Triclinic Cs4MnSn2O7 from first principles

The starting structure is that of Cs4CuSi2O7 (P-1), with Cu replaced by Mn, and Si replaced by Sn.

Method
VASP relaxed the atoms and the lattice in PBE+U, with PBE PAW potentials (O, Mn_pv, Sn_d, Cs_sv), a 520 eV cutoff, Gaussian smearing of 0.05 eV, U = 3.9 eV on Mn d and 4×4×3 k-points along the computed cell's own vectors. r2SCAN was run once at that geometry, with no U, from the same starting spins. The spins are collinear and spin–orbit coupling is left out, so no moment has an orbital part. An atom's moment is the part within a sphere round it, so the atoms' moments needn't add up to the cell's. In a test, such moments on V to Ni lay typically 0.2 to 0.4 μB from measured ordered moments. In a test, a search of spin orders like the one below ended with antiparallel spins for three in four known antiferromagnets, and with parallel ones for seven in eight ferromagnets.

Computing times, on virtual CPUs of a shared Intel Xeon server
Method | k-points | Work | Runs | Total CPU time
PBE+U (VASP) | 4×4×3 | 1 cell of 14 atoms, relaxed | 7 | 6.7 h
r2SCAN (VASP) | 4×4×3 | 1 cell of 14 atoms, fixed geometry | 1 | 56 min
A total includes any relaxation, mostly from another method's geometry, and further runs for band edges, spin states, other properties or references, whose cells and meshes can differ.

A machine-learned potential finds that the relaxed structure, once disturbed, distorts and gains about 18 meV per atom or more. The PBE+U formation energy is against the pure elements, each relaxed by the same method but with no U on Mn. It includes the fitted corrections of Wang et al. (2021) that the Materials Project uses: −0.687 eV for each O and −1.668 eV for each Mn. In a test on known compounds, such values lay typically 0.05 eV per atom from measured enthalpies, and over 0.18 in one case of ten. It doesn't show whether the crystal is stable against other compounds.

Results
Net spin moment of the 14-atom cell: PBE+U gives 5.00 μB, r2SCAN gives 5.00 μB
Formation energy: PBE+U gives −1.834 eV/atom
Volume: PBE+U gives 26.18 Å³ per atom

In PBE+U the state given has parallel spins, and a gap at the computed k-points. Its spins started with sizes of 5 μB on Mn. The crystal was first relaxed from a start with parallel spins, and two other patterns of signs were then tried at that geometry. The first state is the one given. The nearest other had antiparallel spins that cancel, and lay within 1 meV per atom of Mn of it, above or below. So small a difference leaves the true order open. The relaxation kept the symmetry of the atoms and their starting spins. Any distortions of under 0.02 Å were then averaged out.

Structure
The crystal is triclinic, P-1 (No. 2), with a = 7.022 Å, b = 7.871 Å, c = 7.946 Å, α = 113.9°, β = 98.5°, γ = 106.8°. These and the sites are of the conventional cell, and the computed one has 14 atoms.

Element | Site | Position | Spin moment in PBE+U (μB) | Spin moment in r2SCAN (μB)
O | 2i | 0.5039, 0.2599, 0.2478 | 0.02 | 0.04
O | 2i | 0.2232, 0.8261, 0.2359 | 0.00 | 0.01
O | 2i | 0.2028, 0.2864, 0.4586 | 0.02 | 0.03
O | 1a | 0, 0, 0 | 0.00 | 0.00
Mn | 1h | 1/2, 1/2, 1/2 | 4.57 | 4.47
Sn | 2i | 0.2309, 0.0726, 0.2296 | 0.01 | 0.01
Cs | 2i | 0.0689, 0.5436, 0.7762 | 0.00 | 0.00
Cs | 2i | 0.3149, 0.0754, 0.7201 | 0.00 | 0.00